Relaxed structures: Mg3Zn9Al2

Films of Mg3Zn9Al2 were cut with (001) or (010) faces. Each has the bulk's composition, and bare surfaces. Indices refer to the conventional cell of the ordered crystal (Immm). The in-plane lattice was held at the bulk's, and all atoms relaxed.

Mg3Zn9Al2 (Immm), relaxed in PBEsol:
{"group": "Immm", "cell": {"a": 4.117, "b": 9.453, "c": 11.719}, "sites": [["Al", "4h", 0, 0.1637, 0.5], ["Mg", "2a", 0, 0, 0], ["Mg", "4i", 0, 0, 0.2782], ["Zn", "2d", 0, 0.5, 0], ["Zn", "8l", 0, 0.2832, 0.1475], ["Zn", "8l", 0, 0.3706, 0.3576]]}

The (001) surface of Mg3Zn9Al2 (Immm), 11.7 Å film, relaxed in r2SCAN:
28
Lattice="4.1409 0 0 0 9.4762 0 0 0 24.0622" pbc="T T F"
Mg 0 0 6.705
Zn 2.07 1.959 7.497
Zn 0 3.486 7.461
Zn 0 5.99 7.461
Zn 2.07 7.517 7.497
Mg 2.07 4.738 8.963
Al 0 1.494 9.189
Al 0 7.982 9.189
Zn 2.07 0 9.4
Zn 0 3.542 10.633
Zn 0 5.934 10.633
Zn 2.07 2.105 10.942
Zn 2.07 7.371 10.942
Mg 0 0 11.832
Mg 2.07 4.738 12.23
Zn 0 2.633 13.121
Zn 0 6.843 13.121
Zn 2.07 1.196 13.429
Zn 2.07 8.281 13.429
Zn 0 4.738 14.662
Al 2.07 3.244 14.873
Al 2.07 6.232 14.873
Mg 0 0 15.099
Zn 2.07 1.252 16.601
Zn 0 2.779 16.565
Zn 0 6.697 16.565
Zn 2.07 8.224 16.601
Mg 2.07 4.738 17.357

The (001) surface of Mg3Zn9Al2 (Immm), 11.7 Å film, relaxed in PBEsol:
28
Lattice="4.1168 0 0 0 9.4531 0 0 0 24.0622" pbc="T T F"
Mg 0 0 6.681
Zn 2.058 1.944 7.499
Zn 0 3.48 7.462
Zn 0 5.973 7.462
Zn 2.058 7.509 7.499
Mg 2.058 4.727 8.974
Al 0 1.496 9.186
Al 0 7.957 9.186
Zn 2.058 0 9.426
Zn 0 3.535 10.631
Zn 0 5.918 10.631
Zn 2.058 2.096 10.964
Zn 2.058 7.357 10.964
Mg 0 0 11.825
Mg 2.058 4.727 12.237
Zn 0 2.631 13.099
Zn 0 6.822 13.099
Zn 2.058 1.191 13.432
Zn 2.058 8.262 13.432
Zn 0 4.727 14.636
Al 2.058 3.231 14.877
Al 2.058 6.222 14.877
Mg 0 0 15.088
Zn 2.058 1.247 16.6
Zn 0 2.783 16.563
Zn 0 6.671 16.563
Zn 2.058 8.206 16.6
Mg 2.058 4.727 17.381

The (010) surface of Mg3Zn9Al2 (Immm), 9.5 Å film, relaxed in r2SCAN:
28
Lattice="11.7002 0 0 0 4.1409 0 0 0 21.8239" pbc="T T F"
Zn 2.025 0 6.702
Zn 9.675 0 6.702
Al 0 2.07 6.832
Zn 4.525 0 7.334
Zn 7.175 0 7.334
Zn 0 0 8.36
Mg 2.657 2.07 8.551
Mg 9.044 2.07 8.551
Mg 5.85 2.07 8.834
Zn 4.048 0 9.933
Zn 7.652 0 9.933
Al 0 2.07 9.963
Zn 1.573 0 10.446
Zn 10.127 0 10.446
Zn 4.277 2.07 11.378
Zn 7.423 2.07 11.378
Al 5.85 0 11.861
Zn 1.802 2.07 11.891
Zn 9.898 2.07 11.891
Mg 0 0 12.99
Mg 3.193 0 13.273
Mg 8.507 0 13.273
Zn 5.85 2.07 13.463
Zn 1.325 2.07 14.49
Zn 10.375 2.07 14.49
Al 5.85 0 14.992
Zn 3.825 2.07 15.122
Zn 7.875 2.07 15.122

The (010) surface of Mg3Zn9Al2 (Immm), 9.5 Å film, relaxed in PBEsol:
28
Lattice="11.7175 0 0 0 4.1168 0 0 0 21.8239" pbc="T T F"
Zn 2.024 0 6.734
Zn 9.693 0 6.734
Al 0 2.058 6.833
Zn 4.534 0 7.344
Zn 7.183 0 7.344
Zn 0 0 8.383
Mg 2.67 2.058 8.568
Mg 9.047 2.058 8.568
Mg 5.859 2.058 8.869
Zn 4.073 0 9.926
Zn 7.644 0 9.926
Al 0 2.058 9.979
Zn 1.608 0 10.437
Zn 10.11 0 10.437
Zn 4.251 2.058 11.387
Zn 7.467 2.058 11.387
Al 5.859 0 11.845
Zn 1.785 2.058 11.898
Zn 9.932 2.058 11.898
Mg 0 0 12.955
Mg 3.188 0 13.255
Mg 8.529 0 13.255
Zn 5.859 2.058 13.441
Zn 1.324 2.058 14.48
Zn 10.393 2.058 14.48
Al 5.859 0 14.991
Zn 3.835 2.058 15.09
Zn 7.883 2.058 15.09
